Relaxed structures: HfZrCl8

In HfZrCl8, every Cl atom was replaced by F, Br or I. Each began in the structure of HfZrCl8, and the atoms and the lattice relaxed within its symmetry.

HfZrF8 (P2), relaxed in PBE+D3(BJ):
{"group": "P2", "cell": {"a": 4.998, "b": 4.986, "c": 5.63, "beta": 116.15}, "sites": [["F", "2e", 0.0774, 0.0643, 0.2823], ["F", "2e", 0.2078, 0.5629, 0.2821], ["F", "2e", 0.2936, 0.4357, 0.7177], ["F", "2e", 0.4241, 0.9371, 0.7178], ["Hf", "1d", 0.5, 0.25, 0.5], ["Zr", "1b", 0, 0.75, 0.5]]}

HfZrBr8 (P2), relaxed in PBE+D3(BJ):
{"group": "P2", "cell": {"a": 6.528, "b": 7.81, "c": 6.685, "beta": 108.43}, "sites": [["Br", "2e", 0.2331, 0.8656, 0.758], ["Br", "2e", 0.2454, 0.3876, 0.7328], ["Br", "2e", 0.2574, 0.6106, 0.2666], ["Br", "2e", 0.2667, 0.1354, 0.2459], ["Hf", "1d", 0.5, 0.3399, 0.5], ["Zr", "1b", 0, 0.6619, 0.5]]}

HfZrBr8 (P2), held on the lattice of HfZrCl8, relaxed in PBE+D3(BJ):
{"group": "P2", "cell": {"a": 6.209, "b": 7.43, "c": 6.345, "beta": 108.6}, "sites": [["Br", "2e", 0.2419, 0.3809, 0.7489], ["Br", "2e", 0.2484, 0.1215, 0.2387], ["Br", "2e", 0.2526, 0.8795, 0.7648], ["Br", "2e", 0.26, 0.617, 0.25], ["Hf", "1d", 0.5, 0.3346, 0.5], ["Zr", "1b", 0, 0.6677, 0.5]]}
